Relaxed structures: Cs3RbSn4Bi4

Superlattices of Cs3RbSn4Bi4 and Cs3RbSn4Sb4 were built with (100) interfaces. Each has n planes of Bi and then n of Sb, and n was varied. Indices refer to the conventional cell of the ordered crystal (Cm). On the hexagonal axes of the simpler crystal in which Rb and Cs aren't told apart, (100) is of the type {0001}. Each stands free: its atoms and lattice relaxed, so the two kinds of layer share one in-plane lattice. The two pure crystals are given unstrained, in the same structure.

Cs3RbSn4Bi2Sb2 (Cm), 1 + 1 superlattice, relaxed in PBEsol (VASP):
{"group": "Cm", "cell": {"a": 28.792, "b": 4.519, "c": 7.787, "beta": 105.67}, "sites": [["Bi", "2a", 0.0953, 0.5, 0.92], ["Bi", "2a", 0.0968, 0, 0.4366], ["Cs", "2a", 0.0008, 0.5, 0.167], ["Cs", "2a", 0.2514, 0.5, 0.086], ["Cs", "2a", 0.2527, 0, 0.5849], ["Rb", "2a", 0.4978, 0.5, 0.6656], ["Sb", "2a", 0.3489, 0.5, 0.5153], ["Sb", "2a", 0.3497, 0, 0.0186], ["Sn", "2a", 0.1464, 0, 0.1451], ["Sn", "2a", 0.1506, 0.5, 0.6485], ["Sn", "2a", 0.3984, 0.5, 0.8978], ["Sn", "2a", 0.399, 0, 0.4024]]}

Cs3RbSn4Bi2Sb2 (Pm), 2 + 2 superlattice, relaxed in PBEsol (VASP):
{"group": "Pm", "cell": {"a": 7.786, "b": 4.542, "c": 27.619, "beta": 90.03}, "sites": [["Bi", "1a", 0.3292, 0, 0.3506], ["Bi", "1a", 0.6614, 0, 0.0956], ["Bi", "1b", 0.1765, 0.5, 0.0941], ["Bi", "1b", 0.8335, 0.5, 0.3496], ["Cs", "1a", 0.3334, 0, 0.5039], ["Cs", "1a", 0.6661, 0, 0.7505], ["Cs", "1a", 0.6678, 0, 0.2516], ["Cs", "1b", 0.1659, 0.5, 0.2497], ["Cs", "1b", 0.167, 0.5, 0.7514], ["Cs", "1b", 0.8339, 0.5, 0.9995], ["Rb", "1a", 0.3324, 0, 0.9965], ["Rb", "1b", 0.8324, 0.5, 0.5027], ["Sb", "1a", 0.3326, 0, 0.8476], ["Sb", "1a", 0.6735, 0, 0.5972], ["Sb", "1b", 0.1632, 0.5, 0.5985], ["Sb", "1b", 0.8305, 0.5, 0.8485], ["Sn", "1a", 0.0024, 0, 0.6486], ["Sn", "1a", 0.0027, 0, 0.1451], ["Sn", "1a", 0.9944, 0, 0.403], ["Sn", "1a", 0.9996, 0, 0.897], ["Sn", "1b", 0.4956, 0.5, 0.8975], ["Sn", "1b", 0.4999, 0.5, 0.402], ["Sn", "1b", 0.5025, 0.5, 0.6457], ["Sn", "1b", 0.5039, 0.5, 0.1492]]}

Cs3RbSn4Sb4 (Cm), relaxed in PBEsol (VASP):
{"group": "Cm", "cell": {"a": 28.75, "b": 4.46, "c": 7.698, "beta": 105.5}, "sites": [["Cs", "2a", 0.2481, 0.5, 0.4148], ["Cs", "2a", 0.249, 0, 0.9159], ["Cs", "2a", 0.498, 0, 0.8315], ["Rb", "2a", 0.4993, 0.5, 0.3319], ["Sb", "2a", 0.1502, 0.5, 0.9816], ["Sb", "2a", 0.1517, 0, 0.486], ["Sb", "2a", 0.4031, 0.5, 0.5648], ["Sb", "2a", 0.4042, 0, 0.077], ["Sn", "2a", 0.1005, 0.5, 0.5964], ["Sn", "2a", 0.101, 0, 0.1036], ["Sn", "2a", 0.352, 0, 0.3531], ["Sn", "2a", 0.355, 0.5, 0.8558]]}
